Relaxed structures: ScPdSi

The outermost plane of Pd on both faces of a (11-20) film of ScPdSi was replaced by Ni, Ag or Au. The film has 30 atoms in its cell. They relaxed, at the in-plane lattice that an earlier step gave it.

A (11-20) film of ScPdSi, about 11 Å thick (on the ordered crystal's own axes), relaxed in PBEsol:
30
Lattice="6.2736 0 0 0 7.3178 0 0 0 21.4497" pbc="T T F"
Si 1.92 6.025 6.469
Si 4.353 6.025 6.469
Pd 1.492 1.174 6.611
Pd 4.782 1.174 6.611
Sc 0 3.933 6.642
Sc 3.137 3.478 6.66
Sc 0 7.121 8.521
Sc 3.137 0.204 8.592
Si 1.279 2.475 8.628
Si 4.995 2.475 8.628
Pd 1.728 4.897 8.679
Pd 4.546 4.897 8.679
Pd 1.408 1.214 10.725
Pd 4.866 1.214 10.725
Sc 3.137 3.423 10.725
Sc 0 3.874 10.725
Si 1.869 6.141 10.725
Si 4.405 6.141 10.725
Si 1.279 2.475 12.822
Si 4.995 2.475 12.822
Pd 1.728 4.897 12.77
Pd 4.546 4.897 12.77
Sc 3.137 0.204 12.858
Sc 0 7.121 12.928
Pd 1.492 1.174 14.839
Pd 4.782 1.174 14.839
Sc 3.137 3.478 14.79
Sc 0 3.933 14.807
Si 1.92 6.025 14.981
Si 4.353 6.025 14.981

A (11-20) film of ScPdSi, about 11 Å thick (on the ordered crystal's own axes), relaxed in r2SCAN:
30
Lattice="6.2736 0 0 0 7.3178 0 0 0 21.4497" pbc="T T F"
Si 1.924 6.018 6.411
Si 4.35 6.018 6.411
Pd 1.506 1.186 6.563
Pd 4.767 1.186 6.563
Sc 3.137 3.502 6.617
Sc 0 3.935 6.574
Sc 0 7.124 8.487
Sc 3.137 0.178 8.556
Si 1.263 2.467 8.602
Si 5.011 2.467 8.602
Pd 1.707 4.896 8.656
Pd 4.566 4.896 8.656
Pd 1.424 1.218 10.725
Pd 4.849 1.218 10.725
Sc 3.137 3.447 10.725
Sc 0 3.869 10.725
Si 1.877 6.134 10.725
Si 4.396 6.134 10.725
Si 1.263 2.467 12.848
Si 5.011 2.467 12.848
Pd 1.707 4.896 12.794
Pd 4.566 4.896 12.794
Sc 3.137 0.178 12.894
Sc 0 7.124 12.962
Sc 3.137 3.502 14.833
Pd 1.506 1.186 14.887
Pd 4.767 1.186 14.887
Sc 0 3.935 14.875
Si 1.924 6.018 15.038
Si 4.35 6.018 15.038

A (11-20) film of ScPdSi, about 11 Å thick (on the ordered crystal's own axes), with Ni for the outermost Pd, relaxed in PBEsol:
30
Lattice="6.2736 0 0 0 7.3178 0 0 0 21.5132" pbc="T T F"
Si 1.915 6.101 6.545
Si 4.358 6.101 6.545
Sc 3.137 3.437 6.723
Sc 0 3.934 6.704
Ni 1.441 1.121 6.814
Ni 4.833 1.121 6.814
Sc 0 7.136 8.544
Sc 3.137 0.245 8.615
Si 1.284 2.455 8.64
Si 4.99 2.455 8.64
Pd 1.734 4.884 8.711
Pd 4.54 4.884 8.711
Pd 1.402 1.225 10.757
Pd 4.871 1.225 10.757
Sc 3.137 3.414 10.757
Sc 0 3.869 10.757
Si 1.876 6.143 10.757
Si 4.397 6.143 10.757
Pd 1.734 4.884 12.802
Pd 4.54 4.884 12.802
Sc 3.137 0.245 12.898
Si 1.284 2.455 12.873
Si 4.99 2.455 12.873
Sc 0 7.136 12.969
Ni 1.441 1.121 14.699
Ni 4.833 1.121 14.699
Sc 3.137 3.437 14.79
Sc 0 3.934 14.809
Si 1.915 6.101 14.968
Si 4.358 6.101 14.968

A (11-20) film of ScPdSi, about 11 Å thick (on the ordered crystal's own axes), with Ni for the outermost Pd, relaxed in r2SCAN:
30
Lattice="6.2736 0 0 0 7.3178 0 0 0 21.5132" pbc="T T F"
Si 1.919 6.097 6.493
Si 4.354 6.097 6.493
Sc 0 3.927 6.63
Sc 3.137 3.471 6.675
Ni 1.515 1.135 6.767
Ni 4.759 1.135 6.767
Sc 0 7.146 8.493
Sc 3.137 0.22 8.596
Si 1.267 2.444 8.605
Si 5.006 2.444 8.605
Pd 1.712 4.878 8.691
Pd 4.561 4.878 8.691
Pd 1.412 1.231 10.757
Pd 4.862 1.231 10.757
Sc 3.137 3.43 10.757
Sc 0 3.858 10.757
Si 1.882 6.135 10.757
Si 4.392 6.135 10.757
Pd 1.712 4.878 12.822
Pd 4.561 4.878 12.822
Sc 3.137 0.22 12.917
Si 1.267 2.444 12.908
Si 5.006 2.444 12.908
Sc 0 7.146 13.02
Ni 1.515 1.135 14.746
Ni 4.759 1.135 14.746
Sc 3.137 3.471 14.838
Sc 0 3.927 14.884
Si 1.919 6.097 15.02
Si 4.354 6.097 15.02

A (11-20) film of ScPdSi, about 11 Å thick (on the ordered crystal's own axes), with Ag for the outermost Pd, relaxed in PBEsol:
30
Lattice="6.2736 0 0 0 7.3178 0 0 0 21.5132" pbc="T T F"
Ag 1.451 1.197 6.367
Ag 4.823 1.197 6.367
Si 1.923 6.025 6.524
Si 4.35 6.025 6.524
Sc 3.137 3.542 6.704
Sc 0 3.941 6.674
Sc 0 7.134 8.56
Sc 3.137 0.201 8.655
Si 1.342 2.453 8.651
Si 4.931 2.453 8.651
Pd 1.702 4.89 8.717
Pd 4.572 4.89 8.717
Pd 1.385 1.189 10.757
Pd 4.889 1.189 10.757
Sc 3.137 3.384 10.757
Sc 0 3.853 10.757
Si 1.873 6.129 10.757
Si 4.401 6.129 10.757
Pd 1.702 4.89 12.796
Pd 4.572 4.89 12.796
Sc 3.137 0.201 12.858
Si 1.342 2.453 12.863
Si 4.931 2.453 12.863
Sc 0 7.134 12.954
Sc 3.137 3.542 14.809
Sc 0 3.941 14.839
Si 1.923 6.025 14.989
Si 4.35 6.025 14.989
Ag 1.451 1.197 15.146
Ag 4.823 1.197 15.146

A (11-20) film of ScPdSi, about 11 Å thick (on the ordered crystal's own axes), with Ag for the outermost Pd, relaxed in r2SCAN:
30
Lattice="6.2736 0 0 0 7.3178 0 0 0 21.5132" pbc="T T F"
Ag 1.446 1.218 6.257
Ag 4.827 1.218 6.257
Si 1.931 6.028 6.476
Si 4.342 6.028 6.476
Sc 0 3.953 6.589
Sc 3.137 3.547 6.659
Sc 0 7.131 8.523
Sc 3.137 0.186 8.614
Si 1.314 2.442 8.625
Si 4.96 2.442 8.625
Pd 1.683 4.886 8.691
Pd 4.591 4.886 8.691
Pd 1.399 1.183 10.757
Pd 4.875 1.183 10.757
Sc 3.137 3.394 10.757
Sc 0 3.854 10.757
Si 1.886 6.115 10.757
Si 4.388 6.115 10.757
Pd 1.683 4.886 12.822
Pd 4.591 4.886 12.822
Sc 3.137 0.186 12.899
Si 1.314 2.442 12.888
Si 4.96 2.442 12.888
Sc 0 7.131 12.991
Sc 3.137 3.547 14.854
Sc 0 3.953 14.924
Si 1.931 6.028 15.037
Si 4.342 6.028 15.037
Ag 1.446 1.218 15.257
Ag 4.827 1.218 15.257

A (11-20) film of ScPdSi, about 11 Å thick (on the ordered crystal's own axes), with Au for the outermost Pd, relaxed in PBEsol:
30
Lattice="6.2736 0 0 0 7.3178 0 0 0 21.5132" pbc="T T F"
Au 1.478 1.209 6.497
Au 4.796 1.209 6.497
Si 1.91 6.032 6.486
Si 4.364 6.032 6.486
Sc 0 3.871 6.621
Sc 3.137 3.529 6.653
Sc 3.137 0.172 8.639
Sc 0 7.113 8.576
Si 1.297 2.476 8.685
Si 4.977 2.476 8.685
Pd 1.703 4.891 8.69
Pd 4.57 4.891 8.69
Pd 1.403 1.197 10.757
Pd 4.871 1.197 10.757
Sc 3.137 3.417 10.757
Sc 0 3.899 10.757
Si 1.874 6.127 10.757
Si 4.399 6.127 10.757
Si 1.297 2.476 12.828
Si 4.977 2.476 12.828
Pd 1.703 4.891 12.823
Pd 4.57 4.891 12.823
Sc 3.137 0.172 12.874
Sc 0 7.113 12.937
Sc 3.137 3.529 14.861
Sc 0 3.871 14.892
Au 1.478 1.209 15.017
Au 4.796 1.209 15.017
Si 1.91 6.032 15.027
Si 4.364 6.032 15.027

A (11-20) film of ScPdSi, about 11 Å thick (on the ordered crystal's own axes), with Au for the outermost Pd, relaxed in r2SCAN:
30
Lattice="6.2736 0 0 0 7.3178 0 0 0 21.5132" pbc="T T F"
Au 1.488 1.244 6.425
Au 4.785 1.244 6.425
Si 1.914 6.043 6.438
Si 4.359 6.043 6.438
Sc 0 3.873 6.533
Sc 3.137 3.553 6.574
Sc 0 7.105 8.542
Sc 3.137 0.144 8.593
Si 1.257 2.458 8.664
Si 5.016 2.458 8.664
Pd 1.683 4.877 8.66
Pd 4.591 4.877 8.66
Pd 1.426 1.19 10.757
Pd 4.847 1.19 10.757
Sc 3.137 3.428 10.757
Sc 0 3.899 10.757
Si 1.89 6.109 10.757
Si 4.384 6.109 10.757
Si 1.257 2.458 12.849
Si 5.016 2.458 12.849
Sc 3.137 0.144 12.92
Pd 1.683 4.877 12.853
Pd 4.591 4.877 12.853
Sc 0 7.105 12.971
Sc 3.137 3.553 14.94
Sc 0 3.873 14.981
Au 1.488 1.244 15.088
Au 4.785 1.244 15.088
Si 1.914 6.043 15.075
Si 4.359 6.043 15.075
